Relaxed structures: PbFBr

Sheets with different numbers of (001) layers were taken from layered PbFBr, stacked as in the bulk. Each sheet stands free in vacuum, and its atoms and in-plane lattice relaxed.

PbFBr (P4/nmm), relaxed in rev-vdW-DF2 (Quantum ESPRESSO):
{"group": "P4/nmm", "origin": 2, "cell": {"a": 4.188, "c": 7.621}, "sites": [["Br", "2c", 0.25, 0.25, 0.3521], ["F", "2a", 0.25, 0.75, 0], ["Pb", "2c", 0.25, 0.25, 0.8069]]}

A sheet of PbFBr (P4/nmm), 1 layer, relaxed in rev-vdW-DF2 (Quantum ESPRESSO):
6
Lattice="4.0675 0 0 0 4.0675 0 0 0 18.6328" pbc="T T F"
Br 2.034 0 6.43
Pb 0 2.034 7.797
F 0 0 9.316
F 2.034 2.034 9.316
Pb 2.034 0 10.836
Br 0 2.034 12.203

A sheet of PbFBr (P4/nmm), 2 layers, relaxed in rev-vdW-DF2 (Quantum ESPRESSO):
12
Lattice="4.1179 0 0 0 4.1179 0 0 0 26.9627" pbc="T T F"
Br 2.059 0 6.726
Pb 0 2.059 8.055
F 0 0 9.552
F 2.059 2.059 9.552
Pb 2.059 0 11.052
Br 0 2.059 12.316
Br 2.059 0 14.647
Pb 0 2.059 15.911
F 0 0 17.411
F 2.059 2.059 17.411
Pb 2.059 0 18.908
Br 0 2.059 20.236
